Crystal record: CoFe7B4 (Amm2)

This crystal was derived from CoNi7B4 (Amm2; itself made from Ni2B by substitution) by replacing Ni by Fe.

We optimised the atoms and lattice with plane-wave PBEsol in VASP, keeping the symmetry. We then ran r2SCAN (VASP) on the result. For comparison we relaxed it with the machine-learned potential PET-OMat-S.

Computing times, on virtual CPUs of a shared AMD EPYC server
Method | k-points | One run
PBEsol (VASP) | 5×9×9 | not given
r2SCAN (VASP) | 5×9×9 | not given
PET-OMat-S | n/a | under 1 s on 1 CPU
PBEsol+DMFT (w2dynamics) | 10×10×6 | 16 min on 16 CPUs
One run is the wall time to compute the 12-atom cell from scratch, at fixed geometry with those k-points, plus any analysis of its bands, orbitals and charges, which differs between methods. DMFT's k-points and times are for primitive cells, which can have fewer atoms, and one run covers its bands and all the iterations of its loop.

The density of states is a broadened average over interpolated bands, and can be 20% or more from the value at the Fermi level itself. Bulk CoFe7B4 was computed with parallel spins. At its relaxed geometry under PBEsol, one antiparallel start ends about 75 meV per magnetic atom higher, and no other order was tried.

Property | Method and value
Formation energy (eV/atom) | PBEsol gives −0.369, PET-OMat-S gives −0.302
Spin moment per atom (μB) | PBEsol gives 1.02, r2SCAN gives 1.42
Volume per atom (Å³) | PBEsol gives 8.58, PET-OMat-S gives 8.99
Bulk modulus (GPa) | PET-OMat-S gives 232
Density of states within 0.4 eV of E_F (states/eV per atom) | PBEsol gives 0.87, r2SCAN gives 0.50

It has no band gap in PBEsol, and the states at the Fermi level are mainly Fe d. Dynamical mean-field theory (PBEsol+DMFT in w2dynamics; U = 7.3 eV and J = 0.88 eV on Co d; U = 6.6 eV and J = 0.82 eV on Fe d) describes the paramagnet at 600 K. Such results depend on U and J. The paramagnet is a metal whose quasiparticles are damped, so its mass enhancement is rough. It has a mass enhancement of 2.1 and unscreened d moments of up to 1.2 μB.

At 0 K, PET-OMat-S finds no imaginary vibration in a supercell of 48 atoms.

data_CoFe7B4
_symmetry_space_group_name_H-M 'Amm2'
_symmetry_Int_Tables_number 38
_cell_length_a 7.026
_cell_length_b 4.153
_cell_length_c 7.056
_cell_angle_alpha 90
_cell_angle_beta 90
_cell_angle_gamma 90
loop_
_atom_site_label
_atom_site_fract_x
_atom_site_fract_y
_atom_site_fract_z
B1 0.2506 0.2464 0.0003
Co1 0.5 0 0.0844
Fe1 0.5 0 0.4146
Fe2 0.3354 0 0.749
Fe3 0 0 0.9147
Fe4 0.1653 0 0.2514
Fe5 0 0 0.5841